Relaxed structures: Ba4Zn3Al

In Ba4Zn3Al, a fraction x of the Zn atoms was replaced by Ag. Every composition used one cell of 8 atoms with 3 of these sites, and the atoms and the lattice relaxed.

Ba4Zn2AgAl (Pmm2), relaxed in r2SCAN (VASP):
{"group": "Pmm2", "cell": {"a": 4.701, "b": 5.255, "c": 11.631}, "sites": [["Ag", "1a", 0, 0, 0.6987], ["Al", "1d", 0.5, 0.5, 0.1045], ["Ba", "1a", 0, 0, 0.0032], ["Ba", "1b", 0, 0.5, 0.497], ["Ba", "1c", 0.5, 0, 0.2979], ["Ba", "1d", 0.5, 0.5, 0.794], ["Zn", "1b", 0, 0.5, 0.1918], ["Zn", "1c", 0.5, 0, 0.5945]]}

Ba4Zn2AgAl (Pmm2), relaxed in PBEsol (VASP):
{"group": "Pmm2", "cell": {"a": 4.631, "b": 5.089, "c": 11.5}, "sites": [["Ag", "1a", 0, 0, 0.7007], ["Al", "1d", 0.5, 0.5, 0.1015], ["Ba", "1a", 0, 0, 0.0026], ["Ba", "1b", 0, 0.5, 0.498], ["Ba", "1c", 0.5, 0, 0.2976], ["Ba", "1d", 0.5, 0.5, 0.7938], ["Zn", "1b", 0, 0.5, 0.1953], ["Zn", "1c", 0.5, 0, 0.5922]]}

Ba4ZnAg2Al (Pmm2), relaxed in PBEsol (VASP):
{"group": "Pmm2", "cell": {"a": 4.667, "b": 5.048, "c": 11.629}, "sites": [["Ag", "1a", 0, 0, 0.7004], ["Ag", "1b", 0, 0.5, 0.2012], ["Al", "1d", 0.5, 0.5, 0.0973], ["Ba", "1a", 0, 0, 0.0035], ["Ba", "1b", 0, 0.5, 0.5009], ["Ba", "1c", 0.5, 0, 0.2954], ["Ba", "1d", 0.5, 0.5, 0.7916], ["Zn", "1c", 0.5, 0, 0.5913]]}

Ba4Ag3Al (Pmm2), relaxed in PBEsol (VASP):
{"group": "Pmm2", "cell": {"a": 4.684, "b": 4.841, "c": 12.201}, "sites": [["Ag", "1a", 0, 0, 0.29], ["Ag", "1b", 0, 0.5, 0.4158], ["Ag", "1c", 0.5, 0, 0.8005], ["Al", "1d", 0.5, 0.5, 0.9077], ["Ba", "1a", 0, 0, 0.9955], ["Ba", "1b", 0, 0.5, 0.7072], ["Ba", "1c", 0.5, 0, 0.4899], ["Ba", "1d", 0.5, 0.5, 0.2118]]}
